Crystal record: Na3CuCl4 (I-42m)

Na3CuCl4 was built from Ag3CuCl4 (I-42m) by replacing Ag by Na.

The geometry is from PBEsol (our DFT code, 420 eV cutoff) under symmetry constraints. Values from the hybrid HSE06 (our DFT code) and the machine-learned potential PET-OMat-S follow a separate relaxation.

Computing times, on virtual CPUs of a shared AMD EPYC server
Method | k-points | One run
PBEsol (our DFT code) | 6×6×6 | 30 s on 1 CPU
mBEEF (VASP) | 6×6×6 | not given
r2SCAN (our DFT code) | 6×6×6 | 28 s on 1 CPU
SOGGA11-X (VASP) | 3×3×3 | not given
HSE06 (our DFT code) | 3×3×3 | 54 s on 1 CPU
PET-OMat-S | n/a | under 1 s on 1 CPU
One run is the wall time to compute the 8-atom cell from scratch, at fixed geometry with those k-points, plus any analysis of its bands, orbitals and charges, which differs between methods. Semilocal runs correct the energies, forces and stresses of SOGGA11-X (VASP) and HSE06 (our DFT code) for a coarse k-mesh, and a single run's time leaves them out.

The HSE06 k-mesh is coarse, which can put its gap about 0.1 eV off.

data_Na3CuCl4
_symmetry_space_group_name_H-M 'I-42m'
_symmetry_Int_Tables_number 121
_cell_length_a 6.01
_cell_length_b 6.01
_cell_length_c 11.564
_cell_angle_alpha 90
_cell_angle_beta 90
_cell_angle_gamma 90
loop_
_atom_site_label
_atom_site_fract_x
_atom_site_fract_y
_atom_site_fract_z
Cl1 0.2762 0.2762 0.1133
Cu1 0 0 0.5
Na1 0 0 0
Na2 0 0.5 0.25

Na has 4 Cl at 2.66 to 2.69 Å; Cu has 4 Cl at 2.31 Å.

Property | PBEsol | HSE06 | PET-OMat-S
Band gap (eV) | 1.92 | 3.69 | n/a
Formation energy (eV/atom) | −1.413 | −1.560 | −1.539
Volume per atom (Å³) | 26.11 | 27.08 | 27.18
Mean static permittivity | 4.4 | n/a | n/a
Bulk modulus (GPa) | 23 | n/a | 23
Harmonic-mean electron mass (m_e) | 0.423 | 0.445 | n/a

In PBEsol the gap is direct; the valence edge is mainly Cu d; the conduction edge is mainly Na s and Cl s. SOGGA11-X typically makes a semiconductor's gap 1.6 eV too wide. The hybrid SOGGA11-X in the program VASP disagrees on the band gap, giving 5.47 eV. Local-orbital vdW-DF2 in the program SIESTA has no result, as it relaxes the parent to another structure.

At 0 K, PBEsol finds no imaginary vibration at the zone centre, though PET-OMat-S finds a vibration that is very soft or unstable.